Relaxed structures: MgZnO2

A uniaxial stress strained MgZnO2 along [100]. Positive strain is tensile. The atoms and the rest of the lattice relaxed, so that the only stress is the imposed one.

MgZnO2 (I41/amd), relaxed in PBEsol (VASP):
{"group": "I4_1/amd", "origin": 2, "cell": {"a": 4.236, "c": 8.514}, "sites": [["Mg", "4a", 0, 0.25, 0.875], ["O", "8e", 0, 0.25, 0.1211], ["Zn", "4b", 0, 0.25, 0.375]]}

MgZnO2 (I41/amd), relaxed in PBEsol+D3 (SIESTA):
{"group": "I4_1/amd", "origin": 2, "cell": {"a": 4.222, "c": 8.449}, "sites": [["Mg", "4a", 0, 0.25, 0.875], ["O", "8e", 0, 0.25, 0.1221], ["Zn", "4b", 0, 0.25, 0.375]]}

MgZnO2 (I41/amd), -0.5% uniaxial strain along [100], relaxed in PBEsol (VASP):
{"group": "Imma", "cell": {"a": 4.215, "b": 4.242, "c": 8.53}, "sites": [["Mg", "4e", 0, 0.25, 0.875], ["O", "4e", 0, 0.25, 0.1209], ["O", "4e", 0, 0.25, 0.6291], ["Zn", "4e", 0, 0.25, 0.3751]]}

MgZnO2 (I41/amd), -0.5% uniaxial strain along [100], relaxed in PBEsol+D3 (SIESTA):
{"group": "Imma", "cell": {"a": 4.201, "b": 4.227, "c": 8.464}, "sites": [["Mg", "4e", 0, 0.25, 0.875], ["O", "4e", 0, 0.25, 0.1219], ["O", "4e", 0, 0.25, 0.6281], ["Zn", "4e", 0, 0.25, 0.3751]]}

MgZnO2 (I41/amd), +0.5% uniaxial strain along [100], relaxed in PBEsol (VASP):
{"group": "Imma", "cell": {"a": 4.23, "b": 4.257, "c": 8.499}, "sites": [["Mg", "4e", 0, 0.25, 0.875], ["O", "4e", 0, 0.25, 0.1212], ["O", "4e", 0, 0.25, 0.6288], ["Zn", "4e", 0, 0.25, 0.3751]]}

MgZnO2 (I41/amd), +0.5% uniaxial strain along [100], relaxed in PBEsol+D3 (SIESTA):
{"group": "Imma", "cell": {"a": 4.218, "b": 4.243, "c": 8.435}, "sites": [["Mg", "4e", 0, 0.25, 0.875], ["O", "4e", 0, 0.25, 0.1222], ["O", "4e", 0, 0.25, 0.6278], ["Zn", "4e", 0, 0.25, 0.3751]]}

MgZnO2 (I41/amd), +1% uniaxial strain along [100], relaxed in PBEsol (VASP):
{"group": "Imma", "cell": {"a": 4.225, "b": 4.278, "c": 8.485}, "sites": [["Mg", "4e", 0, 0.25, 0.8749], ["O", "4e", 0, 0.25, 0.1214], ["O", "4e", 0, 0.25, 0.6286], ["Zn", "4e", 0, 0.25, 0.3751]]}

MgZnO2 (I41/amd), +1% uniaxial strain along [100], relaxed in PBEsol+D3 (SIESTA):
{"group": "Imma", "cell": {"a": 4.214, "b": 4.264, "c": 8.422}, "sites": [["Mg", "4e", 0, 0.25, 0.8749], ["O", "4e", 0, 0.25, 0.1224], ["O", "4e", 0, 0.25, 0.6277], ["Zn", "4e", 0, 0.25, 0.3751]]}

MgZnO2 (I41/amd), +1% uniaxial strain along [100], other dimensions held, relaxed in PBEsol (VASP):
{"group": "Imma", "cell": {"a": 4.236, "b": 4.278, "c": 8.514}, "sites": [["Mg", "4e", 0, 0.25, 0.8749], ["O", "4e", 0, 0.25, 0.1214], ["O", "4e", 0, 0.25, 0.6287], ["Zn", "4e", 0, 0.25, 0.3751]]}

MgZnO2 (I41/amd), +1% uniaxial strain along [100], other dimensions held, relaxed in PBEsol+D3 (SIESTA):
{"group": "Imma", "cell": {"a": 4.222, "b": 4.264, "c": 8.45}, "sites": [["Mg", "4e", 0, 0.25, 0.875], ["O", "4e", 0, 0.25, 0.1223], ["O", "4e", 0, 0.25, 0.6277], ["Zn", "4e", 0, 0.25, 0.3751]]}
